Relaxed structures: Sr2ZrMnO6

In Sr2ZrMnO6, every Sr atom was replaced by Ca or Ba. Each began in the structure of Sr2ZrMnO6, and the atoms and the lattice relaxed within its symmetry.

Sr2ZrMnO6 (Fm-3m), spin-polarized, not the ground state, relaxed in PBEsol+U (VASP):
{"group": "Fm-3m", "cell": {"a": 7.901}, "sites": [["Mn", "4a", 0, 0, 0], ["O", "24e", 0, 0, 0.2398], ["Sr", "8c", 0.25, 0.25, 0.25], ["Zr", "4b", 0, 0, 0.5]]}

Sr2ZrMnO6 (Fm-3m), spin-polarized, not the ground state, relaxed in MS-B86bl (VASP):
{"group": "Fm-3m", "cell": {"a": 7.973}, "sites": [["Mn", "4a", 0, 0, 0], ["O", "24e", 0, 0, 0.2395], ["Sr", "8c", 0.25, 0.25, 0.25], ["Zr", "4b", 0, 0, 0.5]]}

Ca2ZrMnO6 (Fm-3m), spin-polarized, not the ground state, unstable to distortion according to a learned potential, relaxed in PBEsol (our DFT code):
{"group": "Fm-3m", "cell": {"a": 7.781}, "sites": [["Ca", "8c", 0.25, 0.25, 0.25], ["Mn", "4a", 0, 0, 0], ["O", "24e", 0, 0, 0.2386], ["Zr", "4b", 0, 0, 0.5]]}

Ca2ZrMnO6 (Fm-3m), spin-polarized, not the ground state, unstable to distortion according to a learned potential, relaxed in r2SCAN (our DFT code):
{"group": "Fm-3m", "cell": {"a": 7.811}, "sites": [["Ca", "8c", 0.25, 0.25, 0.25], ["Mn", "4a", 0, 0, 0], ["O", "24e", 0, 0, 0.2387], ["Zr", "4b", 0, 0, 0.5]]}

Ca2ZrMnO6 (Fm-3m), spin-polarized, not the ground state, unstable to distortion according to a learned potential, relaxed in PBEsol+U (VASP):
{"group": "Fm-3m", "cell": {"a": 7.805}, "sites": [["Ca", "8c", 0.25, 0.25, 0.25], ["Mn", "4a", 0, 0, 0], ["O", "24e", 0, 0, 0.2394], ["Zr", "4b", 0, 0, 0.5]]}

Ca2ZrMnO6 (Fm-3m), spin-polarized, not the ground state, unstable to distortion according to a learned potential, relaxed in MS-B86bl (VASP):
{"group": "Fm-3m", "cell": {"a": 7.872}, "sites": [["Ca", "8c", 0.25, 0.25, 0.25], ["Mn", "4a", 0, 0, 0], ["O", "24e", 0, 0, 0.2391], ["Zr", "4b", 0, 0, 0.5]]}

Ba2ZrMnO6 (Fm-3m), spin-polarized, not the ground state, relaxed in PBEsol+U (VASP):
{"group": "Fm-3m", "cell": {"a": 8.044}, "sites": [["Ba", "8c", 0.25, 0.25, 0.25], ["Mn", "4a", 0, 0, 0], ["O", "24e", 0, 0, 0.2403], ["Zr", "4b", 0, 0, 0.5]]}

Ba2ZrMnO6 (Fm-3m), spin-polarized, not the ground state, relaxed in MS-B86bl (VASP):
{"group": "Fm-3m", "cell": {"a": 8.116}, "sites": [["Ba", "8c", 0.25, 0.25, 0.25], ["Mn", "4a", 0, 0, 0], ["O", "24e", 0, 0, 0.2398], ["Zr", "4b", 0, 0, 0.5]]}

Ca2ZrMnO6 (Fm-3m), held on the lattice of Sr2ZrMnO6, spin-polarized, relaxed in HSE06 (our DFT code):
{"group": "Fm-3m", "cell": {"a": 7.891}, "sites": [["Ca", "8c", 0.25, 0.25, 0.25], ["Mn", "4a", 0, 0, 0], ["O", "24e", 0, 0, 0.2389], ["Zr", "4b", 0, 0, 0.5]]}

Ca2ZrMnO6 (Fm-3m), held on the lattice of Sr2ZrMnO6, spin-polarized, relaxed in PBEsol (our DFT code):
{"group": "Fm-3m", "cell": {"a": 7.874}, "sites": [["Ca", "8c", 0.25, 0.25, 0.25], ["Mn", "4a", 0, 0, 0], ["O", "24e", 0, 0, 0.2388], ["Zr", "4b", 0, 0, 0.5]]}

Ca2ZrMnO6 (Fm-3m), held on the lattice of Sr2ZrMnO6, spin-polarized, relaxed in r2SCAN (our DFT code):
{"group": "Fm-3m", "cell": {"a": 7.913}, "sites": [["Ca", "8c", 0.25, 0.25, 0.25], ["Mn", "4a", 0, 0, 0], ["O", "24e", 0, 0, 0.2389], ["Zr", "4b", 0, 0, 0.5]]}

Ca2ZrMnO6 (Fm-3m), held on the lattice of Sr2ZrMnO6, spin-polarized, relaxed in PBEsol+U (VASP):
{"group": "Fm-3m", "cell": {"a": 7.901}, "sites": [["Ca", "8c", 0.25, 0.25, 0.25], ["Mn", "4a", 0, 0, 0], ["O", "24e", 0, 0, 0.2396], ["Zr", "4b", 0, 0, 0.5]]}

Ca2ZrMnO6 (Fm-3m), held on the lattice of Sr2ZrMnO6, spin-polarized, relaxed in MS-B86bl (VASP):
{"group": "Fm-3m", "cell": {"a": 7.973}, "sites": [["Ca", "8c", 0.25, 0.25, 0.25], ["Mn", "4a", 0, 0, 0], ["O", "24e", 0, 0, 0.2393], ["Zr", "4b", 0, 0, 0.5]]}
